Relaxed structures: SrPbTi2O6

The amount of N in SrPbTi2O6 was varied, by putting it in place of one O atom (site 4 of 4) in cells of 20 and 10 atoms. In each cell the atoms and the lattice relaxed.

N substituting for O (site 4 of 4) in SrPbTi2O6 (Pmm2), 8.33% N, spin-polarized, relaxed in PBE (Quantum ESPRESSO):
{"group": "Amm2", "cell": {"a": 7.668, "b": 7.577, "c": 9.673}, "sites": [["N", "2b", 0.5, 0, 0.0035], ["O", "2a", 0, 0, 0.4942], ["O", "2a", 0, 0, 0.9912], ["O", "2b", 0.5, 0, 0.4877], ["O", "4c", 0.2614, 0, 0.2392], ["O", "4c", 0.2782, 0, 0.7255], ["O", "8f", 0.2536, 0.2473, 0.9956], ["Pb", "4d", 0, 0.2493, 0.3365], ["Sr", "4e", 0.5, 0.2498, 0.8087], ["Ti", "4c", 0.2511, 0, 0.0554], ["Ti", "4c", 0.2591, 0, 0.5455]]}

N substituting for O (site 4 of 4) in SrPbTi2O6 (Pmm2), 16.7% N, spin-polarized, relaxed in PBE (Quantum ESPRESSO):
10
Lattice="0 0 -3.7547 0 -4.9398 0 -7.6716 0 0" pbc="T T T"
O -5.642 -4.76 -1.877
O -2.029 -4.76 -1.877
Ti -5.735 -2.991 -1.877
Ti -1.937 -2.991 -1.877
N -3.836 -2.45 -1.877
O 0 -2.376 -1.877
O -5.698 -2.427 0
O -1.974 -2.427 0
Pb 0 -0.849 0
Sr -3.836 -0.547 0
